Relaxed structures: CdSnHg2S4

In CdSnHg2S4, every S atom was replaced by Se or Te. Each began in the structure of CdSnHg2S4, and the atoms and the lattice relaxed within its symmetry.

CdSnHg2S4 (Pmmm), unstable to distortion according to a learned potential, relaxed in PBEsol (VASP):
{"group": "Pmmm", "cell": {"a": 3.905, "b": 5.507, "c": 7.772}, "sites": [["Cd", "1a", 0, 0, 0], ["Hg", "2t", 0.5, 0.5, 0.2458], ["S", "1e", 0, 0.5, 0], ["S", "1g", 0, 0.5, 0.5], ["S", "2s", 0.5, 0, 0.2424], ["Sn", "1c", 0, 0, 0.5]]}

CdSnHg2Te4 (Pmmm), unstable to distortion according to a learned potential, relaxed in PBEsol (VASP):
{"group": "Pmmm", "cell": {"a": 4.311, "b": 6.072, "c": 8.538}, "sites": [["Cd", "1a", 0, 0, 0], ["Hg", "2t", 0.5, 0.5, 0.2481], ["Sn", "1c", 0, 0, 0.5], ["Te", "1e", 0, 0.5, 0], ["Te", "1g", 0, 0.5, 0.5], ["Te", "2s", 0.5, 0, 0.2446]]}

CdSnHg2Se4 (Pmmm), held on the lattice of CdSnHg2S4, relaxed in r2SCAN (VASP):
{"group": "Pmmm", "cell": {"a": 3.945, "b": 5.568, "c": 7.867}, "sites": [["Cd", "1a", 0, 0, 0], ["Hg", "2t", 0.5, 0.5, 0.2471], ["Se", "1e", 0, 0.5, 0], ["Se", "1g", 0, 0.5, 0.5], ["Se", "2s", 0.5, 0, 0.2443], ["Sn", "1c", 0, 0, 0.5]]}

CdSnHg2Se4 (Pmmm), held on the lattice of CdSnHg2S4, relaxed in PBEsol (VASP):
{"group": "Pmmm", "cell": {"a": 3.905, "b": 5.507, "c": 7.772}, "sites": [["Cd", "1a", 0, 0, 0], ["Hg", "2t", 0.5, 0.5, 0.2476], ["Se", "1e", 0, 0.5, 0], ["Se", "1g", 0, 0.5, 0.5], ["Se", "2s", 0.5, 0, 0.2438], ["Sn", "1c", 0, 0, 0.5]]}
